Orthorhombic VFe2Pb3 from first principles

This crystal was derived from MnFe2Sn3 (Cmmm) by replacing Mn by V, then replacing Sn by Pb.

Method
We optimised the atoms and lattice with plane-wave r2SCAN in VASP, keeping the symmetry. We then ran GAM (VASP) on the result. For comparison we relaxed it with PBEsol (VASP) and the machine-learned potential PET-OMat-S.

Computing times, on virtual CPUs of a shared Intel Xeon server
Method | k-points | One run
r2SCAN (VASP) | 8×8×8 | not given
r2SCAN (GPAW) | 8×8×8 | 10 min on 8 CPUs
PBEsol (VASP) | 8×8×8 | not given
GAM (VASP) | 8×8×8 | not given
PET-OMat-S | n/a | under 1 s on 1 CPU
PBEsol+DMFT (w2dynamics) | 8×8×8 | not given
One run is the wall time to compute the 6-atom cell from scratch, at fixed geometry with those k-points, plus any analysis of its bands, orbitals and charges, which differs between methods. DMFT's k-points and times are for primitive cells, which can have fewer atoms, and one run covers its bands and all the iterations of its loop.

r2SCAN tends to overstate a metal's moments. GAM is a nonseparable gradient functional of the Minnesota family, made for molecules, including those with transition metals. The density of states is a broadened average over interpolated bands, and can be 20% or more from the value at the Fermi level itself. The spins were started parallel, and another order may lie lower.

Properties
Property | r2SCAN | PBEsol | PET-OMat-S | GAM
Formation energy (eV/atom) | 0.282 | 0.339 | 0.352 | n/a
Spin moment per atom (μB) | 1.15 | 0.84 | n/a | 1.07
Volume per atom (Å³) | 21.01 | 19.58 | 20.69 | n/a
Bulk modulus (GPa) | n/a | n/a | 56 | n/a
Density of states within 0.4 eV of E_F (states/eV per atom) | 0.60 | 0.89 | n/a | 0.87

It has no band gap in r2SCAN, and the states at the Fermi level are mainly Fe d and V d. Dynamical mean-field theory (PBEsol+DMFT in w2dynamics; U = 6.6 eV and J = 0.82 eV on Fe d; U = 4.9 eV and J = 0.64 eV on V d) describes the paramagnet at 600 K. Such results depend on U and J. The paramagnet is a bad metal, in which d electrons of Fe scatter too strongly to form quasiparticles, so it has no mass enhancement. It has unscreened d moments of up to 2.2 μB.

Stability
At 0 K, PET-OMat-S finds no imaginary vibration in a supercell of 48 atoms. In r2SCAN it is unstable against its elements.

Structure
The crystal is orthorhombic (Cmmm). Its primitive cell in extended XYZ format, in Å:
6
Lattice="2.7271 -4.9524 0 2.7271 4.9524 0 0 0 4.6659" pbc="T T T"
V 0 0 0
Fe 1.364 2.476 0
Fe 1.364 -2.476 0
Pb 2.727 0 0
Pb 2.727 -3.347 2.333
Pb 2.727 3.347 2.333